MnZnSSe (Cm)

The starting structure is that of MnSe (F-43m), with 1/2 of the Se replaced by S and 1/2 of the Mn replaced by Zn in one ordered arrangement.

How was it computed?
PBE: plane-wave DFT (GPAW), gave the structure
MACE-MPA-0: machine-learned potential, relaxed for itself

Computing times, on virtual CPUs of a shared server
Method | k-points | One run
PBE (GPAW) | 10×6×6 | 4.6 min on 8 CPUs
MACE-MPA-0 | n/a | under 1 s on 1 CPU
One run is the wall time to compute the 8-atom cell from scratch, at fixed geometry with those k-points, plus any analysis of its bands, orbitals and charges, which differs between methods.

The relaxed crystal lies within 0.1 Å of the higher symmetry R3m. In a test of crystals so near a higher symmetry, about one in twenty had stopped over 1 meV per atom short of its minimum. The formation energy's elemental references include antiferromagnetic fcc Mn and the S8 molecule. Bulk MnZnSSe was computed with one antiparallel order, which can lower its symmetry. At its relaxed geometry under PBE, the parallel order ends about 175 meV per magnetic atom higher, and no other order was tried.

Where are the atoms?
The crystal is monoclinic (Cm). Its 8-atom cell in POSCAR format:
MnZnSSe
1.0
-2.0015 -3.4667 0
1.9752 -1.1404 -6.5303
5.927 -3.422 0.0006
S Mn Zn Se
2 2 2 2
Direct
0 0.6251 0.1261
0.5 0.6251 0.6261
0.5 0.5137 0.994
0 0.5137 0.494
0 0.9876 0.0051
0.5 0.9876 0.5051
0.5 0.1235 0.1248
0 0.1235 0.6248

Mn has 3 S at 2.38 to 2.42 and 1 Se at 2.55 Å; Zn has 1 S at 2.37 and 3 Se at 2.46 Å.

What does the calculation predict?
Band gap (eV): PBE gives 1.34
Formation energy (eV/atom): PBE gives −0.635, MACE-MPA-0 gives −0.637
Volume per atom (Å³): PBE gives 22.36, MACE-MPA-0 gives 22.88
Bulk modulus (GPa): MACE-MPA-0 gives 50

In PBE the gap is indirect; the valence edge is mainly Mn d and S p; the conduction edge is mainly Mn d.

What is known of its stability?
At 0 K, MACE-MPA-0 finds no imaginary vibration in a supercell of 64 atoms.